Relaxed structures: Ga3BNAs3

In Ga3BNAs3, every Ga atom was replaced by Al or In. Each began in the structure of Ga3BNAs3, and the atoms and the lattice relaxed within its symmetry.

Al3BNAs3 (Cm), relaxed in PBEsol (Quantum ESPRESSO) (doubtful: the result may have an error that comes from the set-up or the analysis):
{"group": "Cm", "cell": {"a": 12.044, "b": 3.612, "c": 6.401, "beta": 99.24}, "sites": [["Al", "2a", 0.0069, 0, 0.9867], ["Al", "2a", 0.2621, 0.5, 0.3126], ["Al", "2a", 0.4682, 0, 0.5172], ["As", "2a", 0.0602, 0.5, 0.2141], ["As", "2a", 0.0823, 0, 0.6736], ["As", "2a", 0.3033, 0.5, 0.8883], ["B", "2a", 0.2604, 0, 0.6861], ["N", "2a", 0.3065, 0, 0.4714]]}

In3BNAs3 (Cm), relaxed in PBEsol (Quantum ESPRESSO) (doubtful: the result may have an error that comes from the set-up or the analysis):
{"group": "Cm", "cell": {"a": 12.836, "b": 3.836, "c": 6.918, "beta": 97.88}, "sites": [["As", "2a", 0.0563, 0.5, 0.2107], ["As", "2a", 0.0955, 0, 0.6814], ["As", "2a", 0.2955, 0.5, 0.8719], ["B", "2a", 0.2619, 0, 0.6819], ["In", "2a", 0.261, 0.5, 0.2999], ["In", "2a", 0.4755, 0, 0.5288], ["In", "2a", 0.4993, 0.5, 0.9798], ["N", "2a", 0.305, 0, 0.4956]]}

Al3BNAs3 (Cm), held on the lattice of Ga3BNAs3, relaxed in r2SCAN (VASP) (doubtful: the result may have an error that comes from the set-up or the analysis):
{"group": "Cm", "cell": {"a": 12.054, "b": 3.688, "c": 6.43, "beta": 99.32}, "sites": [["Al", "2a", 0.0078, 0, 0.9891], ["Al", "2a", 0.2609, 0.5, 0.3125], ["Al", "2a", 0.47, 0, 0.5153], ["As", "2a", 0.0599, 0.5, 0.2099], ["As", "2a", 0.0794, 0, 0.6729], ["As", "2a", 0.3046, 0.5, 0.8909], ["B", "2a", 0.2597, 0, 0.6867], ["N", "2a", 0.3077, 0, 0.4727]]}

Al3BNAs3 (Cm), held on the lattice of Ga3BNAs3, relaxed in PBEsol (Quantum ESPRESSO) (doubtful: the result may have an error that comes from the set-up or the analysis):
{"group": "Cm", "cell": {"a": 12.049, "b": 3.661, "c": 6.429, "beta": 99.37}, "sites": [["Al", "2a", 0.0075, 0, 0.9874], ["Al", "2a", 0.262, 0.5, 0.3141], ["Al", "2a", 0.4688, 0, 0.5173], ["As", "2a", 0.0597, 0.5, 0.2126], ["As", "2a", 0.0816, 0, 0.6728], ["As", "2a", 0.3034, 0.5, 0.8878], ["B", "2a", 0.2603, 0, 0.6854], ["N", "2a", 0.3068, 0, 0.4726]]}
